Relaxed structures: WTiMo2S8

A uniaxial stress strained WTiMo2S8 along [001]. Positive strain is tensile. Indices refer to the conventional cell of the ordered crystal (Imm2). On the hexagonal axes of the simpler crystal in which Ti and W aren't told apart, [001] is of the type <10-10>. The atoms and the rest of the lattice relaxed, so that the only stress is the imposed one.

WTiMo2S8 (Imm2), relaxed in r2SCAN+D3(BJ) (VASP):
{"group": "Imm2", "cell": {"a": 3.194, "b": 24.368, "c": 5.58}, "sites": [["Mo", "4d", 0, 0.25, 0.6668], ["S", "4d", 0, 0.0619, 0.6683], ["S", "4d", 0, 0.1869, 0.334], ["S", "4d", 0, 0.3132, 0.3339], ["S", "4d", 0, 0.4357, 0.667], ["Ti", "2a", 0, 0, 0.3166], ["W", "2b", 0, 0.5, 0.3434]]}

WTiMo2S8 (Imm2), relaxed in rev-vdW-DF2 (VASP):
{"group": "Imm2", "cell": {"a": 3.193, "b": 24.347, "c": 5.572}, "sites": [["Mo", "4d", 0, 0.25, 0.3332], ["S", "4d", 0, 0.0628, 0.3321], ["S", "4d", 0, 0.1862, 0.6662], ["S", "4d", 0, 0.3139, 0.666], ["S", "4d", 0, 0.4353, 0.3328], ["Ti", "2a", 0, 0, 0.6806], ["W", "2b", 0, 0.5, 0.6587]]}

WTiMo2S8 (Imm2), +0.8% uniaxial strain along [001], relaxed in r2SCAN+D3(BJ) (VASP):
{"group": "Imm2", "cell": {"a": 3.188, "b": 24.343, "c": 5.625}, "sites": [["Mo", "4d", 0, 0.25, 0.6673], ["S", "4d", 0, 0.0619, 0.6676], ["S", "4d", 0, 0.187, 0.335], ["S", "4d", 0, 0.3131, 0.3349], ["S", "4d", 0, 0.4358, 0.6657], ["Ti", "2a", 0, 0, 0.316], ["W", "2b", 0, 0.5, 0.3431]]}

WTiMo2S8 (Imm2), +0.8% uniaxial strain along [001], relaxed in rev-vdW-DF2 (VASP):
{"group": "Imm2", "cell": {"a": 3.187, "b": 24.316, "c": 5.616}, "sites": [["Mo", "4d", 0, 0.25, 0.6673], ["S", "4d", 0, 0.0627, 0.667], ["S", "4d", 0, 0.1863, 0.3349], ["S", "4d", 0, 0.3138, 0.335], ["S", "4d", 0, 0.4353, 0.6658], ["Ti", "2a", 0, 0, 0.3186], ["W", "2b", 0, 0.5, 0.341]]}

WTiMo2S8 (Imm2), +1.6% uniaxial strain along [001], relaxed in r2SCAN+D3(BJ) (VASP):
{"group": "Imm2", "cell": {"a": 3.182, "b": 24.316, "c": 5.669}, "sites": [["Mo", "4d", 0, 0.25, 0.6677], ["S", "4d", 0, 0.0619, 0.667], ["S", "4d", 0, 0.187, 0.3358], ["S", "4d", 0, 0.3131, 0.3357], ["S", "4d", 0, 0.4358, 0.6645], ["Ti", "2a", 0, 0, 0.3155], ["W", "2b", 0, 0.5, 0.3428]]}

WTiMo2S8 (Imm2), +1.6% uniaxial strain along [001], relaxed in rev-vdW-DF2 (VASP):
{"group": "Imm2", "cell": {"a": 3.181, "b": 24.286, "c": 5.661}, "sites": [["Mo", "4d", 0, 0.25, 0.6678], ["S", "4d", 0, 0.0627, 0.6664], ["S", "4d", 0, 0.1863, 0.3359], ["S", "4d", 0, 0.3138, 0.336], ["S", "4d", 0, 0.4353, 0.6646], ["Ti", "2a", 0, 0, 0.3181], ["W", "2b", 0, 0.5, 0.3407]]}

WTiMo2S8 (Imm2), +2.4% uniaxial strain along [001], relaxed in r2SCAN+D3(BJ) (VASP):
{"group": "Imm2", "cell": {"a": 3.177, "b": 24.287, "c": 5.714}, "sites": [["Mo", "4d", 0, 0.25, 0.6682], ["S", "4d", 0, 0.0619, 0.6665], ["S", "4d", 0, 0.1871, 0.3367], ["S", "4d", 0, 0.313, 0.3366], ["S", "4d", 0, 0.4359, 0.6634], ["Ti", "2a", 0, 0, 0.315], ["W", "2b", 0, 0.5, 0.3425]]}

WTiMo2S8 (Imm2), +2.4% uniaxial strain along [001], relaxed in rev-vdW-DF2 (VASP):
{"group": "Imm2", "cell": {"a": 3.176, "b": 24.256, "c": 5.706}, "sites": [["Mo", "4d", 0, 0.25, 0.3318], ["S", "4d", 0, 0.0627, 0.3343], ["S", "4d", 0, 0.1864, 0.6632], ["S", "4d", 0, 0.3137, 0.6631], ["S", "4d", 0, 0.4354, 0.3367], ["Ti", "2a", 0, 0, 0.6824], ["W", "2b", 0, 0.5, 0.6597]]}

WTiMo2S8 (Imm2), +2.4% uniaxial strain along [001], other dimensions held, relaxed in r2SCAN+D3(BJ) (VASP):
{"group": "Imm2", "cell": {"a": 3.194, "b": 24.372, "c": 5.714}, "sites": [["Mo", "4d", 0, 0.25, 0.332], ["S", "4d", 0, 0.0616, 0.3329], ["S", "4d", 0, 0.1874, 0.6638], ["S", "4d", 0, 0.3127, 0.6639], ["S", "4d", 0, 0.4362, 0.3363], ["Ti", "2a", 0, 0, 0.6849], ["W", "2b", 0, 0.5, 0.6574]]}

WTiMo2S8 (Imm2), +2.4% uniaxial strain along [001], other dimensions held, relaxed in rev-vdW-DF2 (VASP):
{"group": "Imm2", "cell": {"a": 3.193, "b": 24.347, "c": 5.706}, "sites": [["Mo", "4d", 0, 0.25, 0.332], ["S", "4d", 0, 0.0624, 0.3336], ["S", "4d", 0, 0.1867, 0.6637], ["S", "4d", 0, 0.3134, 0.6636], ["S", "4d", 0, 0.4357, 0.3363], ["Ti", "2a", 0, 0, 0.6823], ["W", "2b", 0, 0.5, 0.6595]]}
